Relaxed structures: Mg3Hf2TiN6

Films of Mg3Hf2TiN6 with (100) faces were cut to different thicknesses. Each has the bulk's composition, and bare surfaces. Indices refer to the conventional cell of the ordered crystal (C2/m). The in-plane lattice was held at the bulk's, and all atoms relaxed.

The (100) surface of Mg3Hf2TiN6 (C2/m), 6.6 Å film, relaxed in HSE06:
12
Lattice="3.1268 0 0 0 6.2201 0 0 0 17.4435" pbc="T T F"
N 1.563 1.454 6.515
Mg 0 3.041 6.614
Hf 0 6.216 6.605
N 1.563 4.664 6.663
Mg 1.563 1.525 8.722
Ti 1.563 4.635 8.722
N 0 6.082 8.657
N 0 3.188 8.786
Mg 0 0.009 10.83
Hf 0 3.054 10.838
N 1.563 4.606 10.78
N 1.563 1.596 10.928

The (100) surface of Mg3Hf2TiN6 (C2/m), 6.6 Å film, relaxed in PBEsol:
12
Lattice="3.1187 0 0 0 6.2105 0 0 0 17.4435" pbc="T T F"
N 1.559 1.453 6.516
Mg 0 3.037 6.608
Hf 0 6.205 6.61
N 1.559 4.656 6.662
Mg 1.559 1.523 8.722
Ti 1.559 4.628 8.722
N 0 6.079 8.657
N 0 3.177 8.787
Mg 0 0.009 10.836
Hf 0 3.051 10.834
N 1.559 4.599 10.782
N 1.559 1.592 10.928

The (100) surface of Mg3Hf2TiN6 (C2/m), 6.6 Å film, relaxed in r2SCAN:
12
Lattice="3.1272 0 0 0 6.23 0 0 0 17.4435" pbc="T T F"
N 1.564 1.458 6.516
Mg 0 3.047 6.605
Hf 0 6.228 6.602
N 1.564 4.669 6.656
Mg 1.564 1.527 8.722
Ti 1.564 4.642 8.722
N 0 6.102 8.656
N 0 3.182 8.788
Mg 0 0.007 10.838
Hf 0 3.057 10.842
N 1.564 4.615 10.788
N 1.564 1.597 10.927

The (100) surface of Mg3Hf2TiN6 (C2/m), 13.2 Å film, relaxed in HSE06:
24
Lattice="3.1268 0 0 0 6.2201 0 0 0 24.0465" pbc="T T F"
N 1.563 1.455 6.496
Hf 0 0.01 6.609
Mg 0 3.027 6.587
N 1.563 4.664 6.646
Ti 1.563 4.566 8.65
Mg 1.563 1.504 8.739
N 0 3.202 8.744
N 0 6.085 8.651
N 1.563 4.599 10.808
Mg 0 6.166 10.847
N 1.563 1.559 10.937
Hf 0 3.123 10.914
Hf 1.563 1.452 13.132
N 0 3.016 13.11
Mg 1.563 4.629 13.199
N 0 6.195 13.238
N 1.563 1.373 15.302
Mg 0 3.07 15.307
Ti 0 0.008 15.397
N 1.563 4.71 15.395
Hf 1.563 4.565 17.438
N 0 6.13 17.4
Mg 1.563 1.547 17.46
N 0 3.12 17.551

The (100) surface of Mg3Hf2TiN6 (C2/m), 13.2 Å film, relaxed in PBEsol:
24
Lattice="3.1187 0 0 0 6.2105 0 0 0 24.0465" pbc="T T F"
N 1.559 1.452 6.506
Hf 0 0.004 6.622
Mg 0 3.022 6.585
N 1.559 4.655 6.648
Mg 1.559 1.501 8.743
Ti 1.559 4.552 8.661
N 0 6.079 8.661
N 0 3.189 8.753
N 1.559 4.59 10.817
N 1.559 1.552 10.941
Hf 0 3.114 10.919
Mg 0 6.156 10.856
Hf 1.559 1.453 13.128
N 0 3.015 13.105
Mg 1.559 4.622 13.191
N 0 6.188 13.23
N 1.559 1.378 15.293
Mg 0 3.066 15.303
Ti 0 0.016 15.385
N 1.559 4.699 15.385
Hf 1.559 4.564 17.425
N 0 6.123 17.398
Mg 1.559 1.545 17.461
N 0 3.115 17.54

The (100) surface of Mg3Hf2TiN6 (C2/m), 13.2 Å film, relaxed in r2SCAN:
24
Lattice="3.1272 0 0 0 6.23 0 0 0 24.0465" pbc="T T F"
N 1.564 1.458 6.494
Hf 0 0.01 6.603
Mg 0 3.033 6.572
N 1.564 4.669 6.632
Ti 1.564 4.568 8.645
N 0 6.105 8.647
Mg 1.564 1.506 8.736
N 0 3.197 8.741
N 1.564 4.606 10.816
Mg 0 6.175 10.848
N 1.564 1.558 10.936
Hf 0 3.127 10.916
Hf 1.564 1.455 13.13
N 0 3.024 13.111
Mg 1.564 4.637 13.198
N 0 6.206 13.23
N 1.564 1.385 15.306
Mg 0 3.076 15.31
Ti 0 0.014 15.402
N 1.564 4.707 15.4
Hf 1.564 4.571 17.444
N 0 6.143 17.414
Mg 1.564 1.549 17.474
N 0 3.124 17.553

The (100) surface of Mg3Hf2TiN6 (C2/m), 19.8 Å film, relaxed in HSE06:
36
Lattice="3.1268 0 0 0 6.2201 0 0 0 30.6494" pbc="T T F"
N 1.563 1.456 6.488
Hf 0 0.011 6.6
Mg 0 3.029 6.579
N 1.563 4.666 6.639
Ti 1.563 4.57 8.643
N 0 6.086 8.644
Mg 1.563 1.505 8.731
N 0 3.204 8.736
N 1.563 4.601 10.803
Mg 0 6.171 10.843
N 1.563 1.56 10.929
Hf 0 3.118 10.902
Hf 1.563 1.472 13.14
N 0 3.016 13.098
Mg 1.563 4.624 13.175
N 0 6.2 13.23
N 1.563 1.371 15.296
Mg 0 3.05 15.325
Ti 0 6.16 15.325
N 1.563 4.728 15.353
N 0 6.12 17.419
Mg 1.563 1.476 17.474
Hf 1.563 4.628 17.509
N 0 3.083 17.552
Hf 0 2.982 19.748
N 1.563 4.539 19.721
N 1.563 1.498 19.846
Mg 0 6.149 19.807
N 0 2.896 21.914
Mg 1.563 4.595 21.918
N 0 0.014 22.006
Ti 1.563 1.53 22.007
N 1.563 1.433 24.011
Hf 0 6.089 24.049
Mg 0 3.07 24.07
N 1.563 4.643 24.161

The (100) surface of Mg3Hf2TiN6 (C2/m), 19.8 Å film, relaxed in PBEsol:
36
Lattice="3.1187 0 0 0 6.2105 0 0 0 30.6494" pbc="T T F"
N 1.559 1.451 6.506
Hf 0 0.002 6.621
Mg 0 3.022 6.586
N 1.559 4.655 6.648
Mg 1.559 1.499 8.742
Ti 1.559 4.553 8.663
N 0 6.077 8.661
N 0 3.189 8.752
N 1.559 4.59 10.82
N 1.559 1.552 10.94
Hf 0 3.106 10.913
Mg 0 6.158 10.859
Hf 1.559 1.468 13.144
N 0 3.013 13.102
Mg 1.559 4.616 13.171
N 0 6.19 13.225
N 1.559 1.374 15.297
Mg 0 3.045 15.325
Ti 0 6.15 15.325
N 1.559 4.716 15.353
N 0 6.111 17.425
Mg 1.559 1.474 17.479
N 0 3.077 17.547
Hf 1.559 4.622 17.505
Hf 0 2.984 19.736
N 1.559 4.538 19.709
N 1.559 1.5 19.83
Mg 0 6.143 19.79
N 0 2.901 21.897
Mg 1.559 4.591 21.908
N 0 0.013 21.988
Ti 1.559 1.537 21.987
N 1.559 1.435 24.001
Hf 0 6.088 24.028
Mg 0 3.068 24.064
N 1.559 4.639 24.143

The (100) surface of Mg3Hf2TiN6 (C2/m), 19.8 Å film, relaxed in r2SCAN:
36
Lattice="3.1272 0 0 0 6.23 0 0 0 30.6494" pbc="T T F"
N 1.564 1.46 6.483
Hf 0 0.012 6.591
Mg 0 3.035 6.562
N 1.564 4.671 6.622
Ti 1.564 4.572 8.635
N 0 6.106 8.636
Mg 1.564 1.506 8.724
N 0 3.199 8.729
N 1.564 4.608 10.808
Mg 0 6.18 10.841
N 1.564 1.56 10.924
Hf 0 3.121 10.9
Hf 1.564 1.474 13.136
N 0 3.023 13.096
Mg 1.564 4.631 13.169
N 0 6.21 13.217
N 1.564 1.383 15.296
Mg 0 3.055 15.325
Ti 0 6.17 15.325
N 1.564 4.726 15.353
N 0 6.13 17.432
Mg 1.564 1.478 17.48
Hf 1.564 4.635 17.513
N 0 3.086 17.553
Hf 0 2.988 19.75
N 1.564 4.549 19.726
N 1.564 1.502 19.841
Mg 0 6.16 19.809
N 0 2.911 21.92
Mg 1.564 4.603 21.925
N 0 0.003 22.013
Ti 1.564 1.538 22.014
N 1.564 1.438 24.027
Mg 0 3.074 24.087
Hf 0 6.098 24.058
N 1.564 4.649 24.166
